Computed properties of LiBrF4 (I-4)

The starting structure is a calculated one from the Alexandria database (agm003752622). Relaxed with PBEsol (VASP) in place of PBEsol (our DFT code), this cell has proportions that differ by 4%, so its geometry is uncertain.

The geometry is from PBEsol (our DFT code, 420 eV cutoff) under symmetry constraints. Single-point runs followed with the hybrid HSE06 (our DFT code). Values from the machine-learned potential PET-MAD-S 1.6 follow a separate relaxation.

Computing times, on virtual CPUs of a shared AMD EPYC server
Method | k-points | One run
PBEsol (our DFT code) | 7×7×7 | 21 s on 1 CPU
r2SCAN (our DFT code) | 7×7×7 | 11 s on 1 CPU
r2SCAN (Quantum ESPRESSO) | 7×7×7 | not given
TASK (VASP) | 7×7×7 | not given
HSE06 (our DFT code) | 4×4×4 | 25 s on 1 CPU
HSE12 (our DFT code) | 4×4×4 | 34 s on 1 CPU
RPA@r2SCAN (VASP) | n/a | not given
PET-MAD-S 1.6 | n/a | under 1 s on 1 CPU
One run is the wall time to compute the 6-atom cell from scratch, at fixed geometry with those k-points, plus any analysis of its bands, orbitals and charges, which differs between methods. The RPA's time for a cell covers about twenty starts of its program, on the primitive cell and several k-meshes, which count as one run.

The formation energy's elemental references include the Br2 molecule.

data_LiBrF4
_symmetry_space_group_name_H-M 'I-4'
_symmetry_Int_Tables_number 82
_cell_length_a 6.492
_cell_length_b 6.492
_cell_length_c 4.614
_cell_angle_alpha 90
_cell_angle_beta 90
_cell_angle_gamma 90
loop_
_atom_site_label
_atom_site_fract_x
_atom_site_fract_y
_atom_site_fract_z
Li1 0 0 0
F1 0.418 0.2828 0.2531
Br1 0.5 0 0.25

Property | Method and value
Band gap (eV) | PBEsol gives 3.38, HSE06 gives 5.25
Formation energy (eV/atom) | PBEsol gives −1.675, PET-MAD-S 1.6 gives −1.696
Volume per atom (Å³) | PBEsol gives 16.20, PET-MAD-S 1.6 gives 14.79
Mean static permittivity | PBEsol gives 4.7
Bulk modulus (GPa) | PBEsol gives 8, PET-MAD-S 1.6 gives 19
Harmonic-mean electron mass (m_e) | PBEsol gives 2.363

In PBEsol the gap is indirect; the valence edge is mainly Br p and F p; the conduction edge is mainly Br p and F p. In VASP, PBEsol gives a volume per atom of 15.61 Å³. TASK in the program VASP disagrees on the harmonic-mean electron mass, giving 3.594 m_e. The cohesive energies that follow leave out zero-point motion and spin-orbit coupling. Auxiliary-field quantum Monte Carlo (AFQMC, in our DFT code with VASP) gives a cohesive energy of 2.64 ± 0.08 eV/atom at the PBEsol geometry, while PBEsol gives 3.09, r2SCAN gives 2.71, Hartree-Fock gives 1.08 and the RPA on Hartree-Fock's orbitals gives 2.27.

At 0 K, PBEsol finds no imaginary vibration at the zone centre, though local-orbital PBEsol in the program SIESTA finds almost no stiffness against one strain. The RPA's numerical error is about 5 meV per atom in a crystal with a clear gap and 15 in one without, or at times three times that, so it doesn't resolve smaller differences. In RPA@r2SCAN (VASP), at the PBEsol geometry and so with some strain energy, this crystal's formation energy from the elements is −1.569 eV/atom.